Relaxed structures: ZrTiGe2Si2

One point defect at a time was put into ZrTiGe2Si2: Ge-on-Ti antisite; Zr-on-Ti antisite; Zr-on-Ge antisite. The perfect cell has 36 atoms. Its lattice was held, and the atoms relaxed.

A neutral Ge-on-Ti antisite in ZrTiGe2Si2 (F222), 36-atom cell, relaxed in PBE:
{"group": "C222", "cell": {"a": 8.918, "b": 15.244, "c": 8.679}, "sites": [["Ge", "2d", 0, 0, 0.5], ["Ge", "4k", 0.25, 0.25, 0.5817], ["Ge", "4k", 0.25, 0.25, 0.9106], ["Ge", "8l", 0.2426, 0.4148, 0.4073], ["Ge", "8l", 0.2494, 0.4166, 0.0889], ["Si", "4i", 0, 0, 0.1404], ["Si", "4j", 0, 0.5, 0.3459], ["Si", "8l", 0.0027, 0.3344, 0.8392], ["Si", "8l", 0.0045, 0.1761, 0.6702], ["Ti", "2b", 0, 0.5, 0], ["Ti", "4g", 0, 0.1659, 0], ["Ti", "4h", 0, 0.3325, 0.5], ["Zr", "4k", 0.25, 0.25, 0.2484], ["Zr", "8l", 0.2481, 0.0823, 0.7488]]}

A neutral Zr-on-Ti antisite in ZrTiGe2Si2 (F222), 36-atom cell, relaxed in PBE:
{"group": "C222", "cell": {"a": 8.918, "b": 15.244, "c": 8.679}, "sites": [["Ge", "4k", 0.25, 0.25, 0.5868], ["Ge", "4k", 0.25, 0.25, 0.912], ["Ge", "8l", 0.2439, 0.4152, 0.4111], ["Ge", "8l", 0.2497, 0.0834, 0.087], ["Si", "4i", 0, 0, 0.1547], ["Si", "4j", 0, 0.5, 0.3386], ["Si", "8l", 0.0006, 0.3335, 0.8413], ["Si", "8l", 0.0006, 0.1689, 0.6611], ["Ti", "2b", 0, 0.5, 0], ["Ti", "4g", 0, 0.1667, 0], ["Ti", "4h", 0, 0.3327, 0.5], ["Zr", "2d", 0, 0, 0.5], ["Zr", "4k", 0.25, 0.25, 0.2483], ["Zr", "8l", 0.2499, 0.0834, 0.7502]]}

A neutral Zr-on-Ge antisite in ZrTiGe2Si2 (F222), 36-atom cell, relaxed in PBE:
36
Lattice="0 8.6788 0 7.6222 0 4.459 7.6222 0 -4.459" pbc="T T T"
Si 7.698 7.353 -4.408
Zr 8.893 0.585 -2.229
Zr 6.302 2.2 -2.239
Ge 8.893 3.461 -2.229
Ge 6.317 5.107 -2.223
Zr 8.893 6.282 -2.229
Ge 6.391 7.947 -2.193
Si 10.087 7.353 -0.051
Ti 2.608 8.673 -0.114
Si 5.081 1.342 0
Si 10.183 1.472 0.032
Si 2.525 2.888 0.021
Si 7.638 2.888 -0.021
Si 12.704 2.994 0
Ti 5.081 4.309 0
Ti 10.165 4.388 0
Si 2.589 5.695 -0.046
Si 7.574 5.695 0.046
Si 12.704 5.694 0
Si 5.081 7.313 0
Ti 12.704 8.646 0
Ti 7.555 8.673 0.114
Ge 11.442 0.779 2.174
Zr 3.861 2.2 2.239
Zr 8.893 2.214 2.229
Ge 6.356 3.6 2.234
Ge 11.429 3.6 2.225
Ge 3.846 5.107 2.223
Ge 8.893 5.125 2.229
Zr 11.44 6.555 2.191
Ge 3.772 7.947 2.193
Ge 8.893 7.957 2.229
Ge 6.343 0.779 2.285
Zr 6.345 6.555 2.268
Si 7.602 1.472 4.427
Ti 7.621 4.388 4.459
